Ti2V (P-3m1)

Ti2V was modelled from Ti2W (P-3m1) by replacing W by V.

How was it computed?
We optimised the atoms and lattice with plane-wave r2SCAN in our DFT code, keeping the symmetry. For comparison we relaxed it with PBEsol (our DFT code).

Computing times, on virtual CPUs of a shared AMD EPYC server
Method | k-points | One run
r2SCAN (our DFT code) | 10×10×14 | 40 s on 1 CPU
PBEsol (our DFT code) | 10×10×14 | 28 s on 1 CPU
OFR2 (VASP) | 10×10×14 | not given
SCAN (GPAW) | 10×10×14 | not given
HSE06 (our DFT code) | 8×8×11 | 43 s on 2 CPUs
RPA@r2SCAN (VASP) | n/a | not given
One run is the wall time to compute the 3-atom cell from scratch, at fixed geometry with those k-points, plus any analysis of its bands, orbitals and charges, which differs between methods. The RPA's time for a cell covers about twenty starts of its program, on the primitive cell and several k-meshes, which count as one run.

A machine-learned potential finds that this structure, once disturbed, distorts and gains at least 14 meV per atom. The plasma energy is the unscreened one, from the bands' slopes on the Fermi surface, which was sampled on a fine grid of its own, and not on the k-mesh. It is not the plasmon's energy, which is shifted by transitions between bands. Among metals that have been measured, Drude fits to optical data mostly come within 10% of such values for simple and noble metals. They are up to about 40% lower for transition metals and their compounds, and lower still for strongly correlated ones. The mean over directions is a root mean square. The product ρλ of resistivity and mean free path follows from the Fermi surface alone, which was sampled on a fine grid of its own, and not on the k-mesh. It assumes one mean free path λ for all electrons, and gives neither ρ nor λ by itself. The smaller it is, the less resistivity a thin film's or wire's surfaces add. As a guide to real films it is rough: among metals that have been measured, fits to resistivity against thickness match it for some, and are larger for most, at times tenfold. The mean over directions is a harmonic one.

What does the calculation predict?
Property | Method and value
Formation energy (eV/atom) | r2SCAN gives 0.125, PBEsol gives 0.099
Volume per atom (Å³) | r2SCAN gives 15.74, PBEsol gives 15.22
Drude plasma energy (mean over directions), in eV | r2SCAN gives 4.63, PBEsol gives 4.97
Resistivity times mean free path, ρλ (mean over directions), in 10⁻¹⁶ Ω m² | r2SCAN gives 6.46, PBEsol gives 5.87

It has no band gap in r2SCAN, and the states at the Fermi level are mainly Ti d and V d. It has none in HSE06 either.

What is known of its stability?
At 0 K, PBEsol finds it unstable, with imaginary vibration at the zone centre (down to 89i cm⁻¹). In r2SCAN it is unstable against its elements. The RPA's numerical error is about 5 meV per atom in a crystal with a clear gap and 15 in one without, or at times three times that, so it doesn't resolve smaller differences. In RPA@r2SCAN (VASP), at the r2SCAN geometry, this crystal's formation energy from the elements is 0.108 eV/atom.

Where are the atoms?
The crystal is trigonal (P-3m1). Its primitive cell in extended XYZ format, in Å:
3
Lattice="4.4487 0 0 -2.2243 3.8527 0 0 0 2.7558" pbc="T T T"
Ti 0 2.568 0.784
Ti 2.224 1.284 1.971
V 0 0 0